Relaxed structures: VWN2

Biaxial strain was applied to VWN2 in the (001) plane. Positive strain is tensile. Indices refer to the conventional cell of the ordered crystal (Pmm2). On the hexagonal axes of the simpler crystal in which V and W aren't told apart, (001) is of the type {10-10}. The atoms and the rest of the lattice relaxed, so that the only stress is the imposed one.

VWN2 (Pmm2), +0.8% biaxial strain in the (001) plane, relaxed in PBEsol (VASP):
{"group": "Pmm2", "cell": {"a": 2.767, "b": 2.823, "c": 4.803}, "sites": [["N", "1a", 0, 0, 0.6728], ["N", "1b", 0, 0.5, 0.161], ["V", "1c", 0.5, 0, 0.0035], ["W", "1d", 0.5, 0.5, 0.496]]}

VWN2 (Pmm2), +1.6% biaxial strain in the (001) plane, relaxed in PBEsol (VASP):
{"group": "Pmm2", "cell": {"a": 2.789, "b": 2.846, "c": 4.783}, "sites": [["N", "1a", 0, 0, 0.672], ["N", "1b", 0, 0.5, 0.1615], ["V", "1c", 0.5, 0, 0.0035], ["W", "1d", 0.5, 0.5, 0.4963]]}

VWN2 (Pmm2), +2.4% biaxial strain in the (001) plane, relaxed in PBEsol (VASP):
{"group": "Pmm2", "cell": {"a": 2.811, "b": 2.868, "c": 4.764}, "sites": [["N", "1a", 0, 0, 0.6713], ["N", "1b", 0, 0.5, 0.1621], ["V", "1c", 0.5, 0, 0.0034], ["W", "1d", 0.5, 0.5, 0.4966]]}

VWN2 (Pmm2), +2.4% biaxial strain in the (001) plane, other dimensions held, relaxed in PBEsol (VASP):
{"group": "Pmm2", "cell": {"a": 2.811, "b": 2.868, "c": 4.824}, "sites": [["N", "1a", 0, 0, 0.6711], ["N", "1b", 0, 0.5, 0.1628], ["V", "1c", 0.5, 0, 0.0035], ["W", "1d", 0.5, 0.5, 0.4959]]}
